Crystal record: Ti2Nb4Ni5Ru (I4mm)

This crystal was derived from TiTa2Ru3 (P4/mmm) by replacing Ta by Nb, then replacing 83.3% of the Ru by Ni in an ordered pattern.

r2SCAN: meta-GGA DFT (our DFT code), gave the structure
PBEsol: plane-wave DFT (our DFT code), relaxed for itself
PET-OMat-S: machine-learned potential, relaxed for itself
optB86b-vdW: plane-wave DFT (VASP), at the r2SCAN geometry

Computing times, on virtual CPUs of a shared Intel Xeon server
Method | k-points | One run
r2SCAN (our DFT code) | 7×7×7 | 2.8 min on 1 CPU
PBEsol (our DFT code) | 7×7×7 | 95 s on 1 CPU
optB86b-vdW (VASP) | 7×7×7 | not given
PET-OMat-S | n/a | under 1 s on 1 CPU
One run is the wall time to compute the 12-atom cell from scratch, at fixed geometry with those k-points, plus any analysis of its bands, orbitals and charges, which differs between methods.

The properties listed below are for a state with no moment on Ni. The density of states is a broadened average over interpolated bands, and can be 20% or more from the value at the Fermi level itself.

data_Ti2Nb4Ni5Ru
_symmetry_space_group_name_H-M 'I4mm'
_symmetry_Int_Tables_number 107
_cell_length_a 4
_cell_length_b 4
_cell_length_c 21.095
_cell_angle_alpha 90
_cell_angle_beta 90
_cell_angle_gamma 90
loop_
_atom_site_label
_atom_site_fract_x
_atom_site_fract_y
_atom_site_fract_z
Ti1 0 0.5 0.4986
Ni1 0 0 0.2503
Ni2 0 0 0.7524
Ni3 0 0 0.0718
Ru1 0 0 0.5726
Ni4 0 0 0.4257
Ni5 0 0 0.9278
Nb1 0 0.5 0.1643
Nb2 0 0.5 0.3369

Property | r2SCAN | PBEsol | PET-OMat-S | optB86b-vdW
Formation energy (eV/atom) | −0.240 | −0.257 | −0.228 | n/a
Volume per atom (Å³) | 14.06 | 13.79 | 14.38 | n/a
Bulk modulus (GPa) | n/a | 205 | 178 | n/a
Density of states within 0.4 eV of E_F (states/eV per atom) | 0.87 | 0.94 | n/a | 0.94
Shear modulus (GPa) | n/a | 59 | 45 | n/a
Debye temperature from elasticity (K) | n/a | 365 | 324 | n/a

It has no band gap in r2SCAN, and the states at the Fermi level are mainly Nb d and Ni d.

At 0 K, r2SCAN finds no imaginary vibration at the zone centre.